Relaxed structures: RhCo8

One point defect at a time was put into RhCo8: Co vacancy (next to 10 Co and 2 Rh); Co vacancy (next to 11 Co and 1 Rh); Rh-on-Co antisite (next to 11 Co and 1 Rh). The perfect cell has 27 atoms. Its lattice was held, and the atoms relaxed.

A neutral Co vacancy (next to 10 Co and 2 Rh) in RhCo8 (I4/mmm), 27-atom cell, spin-polarized, relaxed in PBEsol:
{"group": "Fmm2", "cell": {"a": 10.52, "b": 10.556, "c": 10.556}, "sites": [["Co", "4a", 0, 0, 0.6745], ["Co", "8c", 0, 0.1641, 0.1718], ["Co", "8c", 0, 0.1698, 0.8316], ["Co", "8c", 0, 0.1801, 0.5042], ["Co", "8d", 0.1687, 0, 0.8306], ["Co", "8d", 0.172, 0, 0.1679], ["Co", "16e", 0.1659, 0.1686, 0.6682], ["Co", "16e", 0.1676, 0.1707, 0.3304], ["Co", "16e", 0.1694, 0.1686, 0.0006], ["Rh", "4a", 0, 0, 0.0009], ["Rh", "8d", 0.154, 0, 0.4935]]}

A neutral Co vacancy (next to 10 Co and 2 Rh) in RhCo8 (I4/mmm), 27-atom cell, spin-polarized, relaxed in r2SCAN:
{"group": "Fmm2", "cell": {"a": 10.627, "b": 10.709, "c": 10.709}, "sites": [["Co", "4a", 0, 0, 0.671], ["Co", "8c", 0, 0.1664, 0.1699], ["Co", "8c", 0, 0.1688, 0.8322], ["Co", "8c", 0, 0.1744, 0.5017], ["Co", "8d", 0.1676, 0, 0.8307], ["Co", "8d", 0.17, 0, 0.1689], ["Co", "16e", 0.166, 0.1682, 0.6682], ["Co", "16e", 0.1668, 0.1694, 0.3314], ["Co", "16e", 0.1683, 0.1687, 0.0006], ["Rh", "4a", 0, 0, 0.0015], ["Rh", "8d", 0.1597, 0, 0.4956]]}

A neutral Co vacancy (next to 11 Co and 1 Rh) in RhCo8 (I4/mmm), 27-atom cell, spin-polarized, relaxed in PBEsol:
{"group": "Imm2", "cell": {"a": 7.464, "b": 10.52, "c": 7.464}, "sites": [["Co", "2a", 0, 0, 0.3297], ["Co", "4c", 0.1625, 0.5, 0.501], ["Co", "4c", 0.1723, 0.5, 0.8301], ["Co", "4c", 0.1753, 0.5, 0.1752], ["Co", "4d", 0, 0.3323, 0.6634], ["Co", "4d", 0, 0.3332, 0.3397], ["Co", "8e", 0.1604, 0.1641, 0.5007], ["Co", "8e", 0.1709, 0.1657, 0.1694], ["Co", "8e", 0.1738, 0.1702, 0.8297], ["Rh", "2a", 0, 0, 0.9855], ["Rh", "4d", 0, 0.3351, 0.0022]]}

A neutral Co vacancy (next to 11 Co and 1 Rh) in RhCo8 (I4/mmm), 27-atom cell, spin-polarized, relaxed in r2SCAN:
{"group": "Imm2", "cell": {"a": 7.572, "b": 10.627, "c": 7.572}, "sites": [["Co", "2a", 0, 0, 0.3312], ["Co", "4c", 0.1635, 0.5, 0.5004], ["Co", "4c", 0.1708, 0.5, 0.8307], ["Co", "4c", 0.1722, 0.5, 0.1734], ["Co", "4d", 0, 0.3323, 0.6639], ["Co", "4d", 0, 0.3326, 0.3375], ["Co", "8e", 0.1622, 0.1647, 0.5009], ["Co", "8e", 0.1696, 0.1662, 0.1687], ["Co", "8e", 0.1713, 0.169, 0.831], ["Rh", "2a", 0, 0, 0.9894], ["Rh", "4d", 0, 0.3348, 0.0014]]}

A neutral Rh-on-Co antisite (next to 11 Co and 1 Rh) in RhCo8 (I4/mmm), 27-atom cell, spin-polarized, relaxed in PBEsol:
{"group": "Imm2", "cell": {"a": 7.464, "b": 10.52, "c": 7.464}, "sites": [["Co", "2a", 0, 0, 0.3334], ["Co", "4c", 0.1616, 0.5, 0.5009], ["Co", "4c", 0.1659, 0.5, 0.1722], ["Co", "4c", 0.171, 0.5, 0.8286], ["Co", "4d", 0, 0.3332, 0.6625], ["Co", "4d", 0, 0.3337, 0.3378], ["Co", "8e", 0.1642, 0.1694, 0.4974], ["Co", "8e", 0.1719, 0.1666, 0.1714], ["Co", "8e", 0.1741, 0.168, 0.8305], ["Rh", "2a", 0, 0, 0.0042], ["Rh", "2a", 0, 0, 0.6618], ["Rh", "4d", 0, 0.3327, 0.9998]]}

A neutral Rh-on-Co antisite (next to 11 Co and 1 Rh) in RhCo8 (I4/mmm), 27-atom cell, spin-polarized, relaxed in r2SCAN:
{"group": "Imm2", "cell": {"a": 7.572, "b": 10.627, "c": 7.572}, "sites": [["Co", "2a", 0, 0, 0.3334], ["Co", "4c", 0.1627, 0.5, 0.5008], ["Co", "4c", 0.1661, 0.5, 0.1708], ["Co", "4c", 0.1698, 0.5, 0.8293], ["Co", "4d", 0, 0.3336, 0.6632], ["Co", "4d", 0, 0.3336, 0.3366], ["Co", "8e", 0.1648, 0.169, 0.4977], ["Co", "8e", 0.1705, 0.1669, 0.1705], ["Co", "8e", 0.1722, 0.1673, 0.8315], ["Rh", "2a", 0, 0, 0.005], ["Rh", "2a", 0, 0, 0.6613], ["Rh", "4d", 0, 0.3328, 0]]}
